Relaxed structures: Sr2ZnTeO6

In Sr2ZnTeO6, a fraction x of the Sr atoms was replaced by Ba. Every composition used one cell of 10 atoms with 2 of these sites, and the atoms and the lattice relaxed.

Sr2ZnTeO6 (C2/m), relaxed in r2SCAN+D4:
{"group": "C2/m", "cell": {"a": 9.686, "b": 5.597, "c": 5.658, "beta": 125.55}, "sites": [["O", "4i", 0.2405, 0.5, 0.7974], ["O", "8j", 0.0302, 0.2585, 0.2919], ["Sr", "4i", 0.2499, 0.5, 0.2526], ["Te", "2d", 0, 0.5, 0.5], ["Zn", "2a", 0, 0, 0]]}

BaSrZnTeO6 (Cm), relaxed in r2SCAN+D4:
{"group": "Cm", "cell": {"a": 9.831, "b": 5.681, "c": 5.691, "beta": 125.35}, "sites": [["Ba", "2a", 0.2501, 0, 0.7502], ["O", "2a", 0.2397, 0.5, 0.77], ["O", "2a", 0.26, 0, 0.2422], ["O", "4b", 0.0123, 0.2635, 0.2697], ["O", "4b", 0.4878, 0.2433, 0.7236], ["Sr", "2a", 0.25, 0.5, 0.251], ["Te", "2a", 0.5, 0, 0.5], ["Zn", "2a", 0.4998, 0.5, 0.0001]]}

Ba2ZnTeO6 (Fm-3m), relaxed in r2SCAN:
{"group": "Fm-3m", "cell": {"a": 8.148}, "sites": [["Ba", "8c", 0.25, 0.25, 0.25], ["O", "24e", 0, 0, 0.2617], ["Te", "4b", 0, 0, 0.5], ["Zn", "4a", 0, 0, 0]]}
